Relaxed structures: WMoS3Se

A uniaxial stress strained WMoS3Se along [1-100]. Positive strain is tensile. The atoms and the rest of the lattice relaxed, so that the only stress is the imposed one.

WMoS3Se (P3m1), -3% uniaxial strain along [1-100], relaxed in PBE+D3(BJ) (VASP):
{"group": "Cm", "cell": {"a": 5.346, "b": 3.204, "c": 24.64, "beta": 90.02}, "sites": [["Mo", "2a", 0.0011, 0, 0.6269], ["Mo", "2a", 0.3323, 0, 0.3826], ["S", "2a", 0.3367, 0, 0.5633], ["S", "2a", 0.337, 0, 0.6904], ["S", "2a", 0.3372, 0, 0.0545], ["S", "2a", 0.4963, 0.5, 0.4456], ["S", "2a", 0.4963, 0.5, 0.8085], ["S", "2a", 0.4965, 0.5, 0.9365], ["Se", "2a", 0.3372, 0, 0.1891], ["Se", "2a", 0.4962, 0.5, 0.3121], ["W", "2a", 0.0011, 0, 0.1181], ["W", "2a", 0.3322, 0, 0.8725]]}

WMoS3Se (P3m1), -1.5% uniaxial strain along [1-100], relaxed in PBE+D3(BJ) (VASP):
{"group": "Cm", "cell": {"a": 5.429, "b": 3.192, "c": 24.596, "beta": 90.0}, "sites": [["Mo", "2a", 0.0003, 0, 0.6268], ["Mo", "2a", 0.3331, 0, 0.3826], ["S", "2a", 0.3347, 0, 0.5634], ["S", "2a", 0.3348, 0, 0.6902], ["S", "2a", 0.335, 0, 0.0547], ["S", "2a", 0.4984, 0.5, 0.8086], ["S", "2a", 0.4985, 0.5, 0.9364], ["S", "2a", 0.4985, 0.5, 0.4455], ["Se", "2a", 0.3349, 0, 0.1889], ["Se", "2a", 0.4985, 0.5, 0.3123], ["W", "2a", 0.0003, 0, 0.1181], ["W", "2a", 0.333, 0, 0.8725]]}

WMoS3Se (P3m1), +1.5% uniaxial strain along [1-100], relaxed in PBE+D3(BJ) (VASP):
{"group": "Cm", "cell": {"a": 5.594, "b": 3.172, "c": 24.494, "beta": 90.0}, "sites": [["Mo", "2a", 0.0003, 0, 0.6268], ["Mo", "2a", 0.1663, 0.5, 0.3825], ["S", "2a", 0.168, 0.5, 0.5636], ["S", "2a", 0.168, 0.5, 0.69], ["S", "2a", 0.1682, 0.5, 0.0551], ["S", "2a", 0.4985, 0.5, 0.4451], ["S", "2a", 0.4986, 0.5, 0.8089], ["S", "2a", 0.4987, 0.5, 0.9361], ["Se", "2a", 0.1681, 0.5, 0.1887], ["Se", "2a", 0.4986, 0.5, 0.3125], ["W", "2a", 0.0003, 0, 0.1182], ["W", "2a", 0.1663, 0.5, 0.8725]]}

WMoS3Se (P3m1), +3% uniaxial strain along [1-100], relaxed in PBE+D3(BJ) (VASP):
{"group": "Cm", "cell": {"a": 5.677, "b": 3.163, "c": 24.44, "beta": 90.0}, "sites": [["Mo", "2a", 0.0015, 0, 0.6268], ["Mo", "2a", 0.1657, 0.5, 0.3824], ["S", "2a", 0.1699, 0.5, 0.0553], ["S", "2a", 0.17, 0.5, 0.5637], ["S", "2a", 0.17, 0.5, 0.6898], ["S", "2a", 0.4967, 0.5, 0.8091], ["S", "2a", 0.4968, 0.5, 0.936], ["S", "2a", 0.4968, 0.5, 0.4449], ["Se", "2a", 0.1697, 0.5, 0.1886], ["Se", "2a", 0.4969, 0.5, 0.3126], ["W", "2a", 0.0009, 0, 0.1183], ["W", "2a", 0.1653, 0.5, 0.8725]]}

WMoS3Se (P3m1), +3% uniaxial strain along [1-100], other dimensions held, relaxed in PBE+D3(BJ) (VASP):
{"group": "Cm", "cell": {"a": 5.677, "b": 3.182, "c": 24.547, "beta": 90.0}, "sites": [["Mo", "2a", 0.0014, 0, 0.6268], ["Mo", "2a", 0.1658, 0.5, 0.3823], ["S", "2a", 0.1694, 0.5, 0.0557], ["S", "2a", 0.1696, 0.5, 0.5641], ["S", "2a", 0.1696, 0.5, 0.6895], ["S", "2a", 0.4971, 0.5, 0.9357], ["S", "2a", 0.4972, 0.5, 0.8095], ["S", "2a", 0.4972, 0.5, 0.4445], ["Se", "2a", 0.1692, 0.5, 0.1882], ["Se", "2a", 0.4974, 0.5, 0.3129], ["W", "2a", 0.0008, 0, 0.1183], ["W", "2a", 0.1654, 0.5, 0.8726]]}
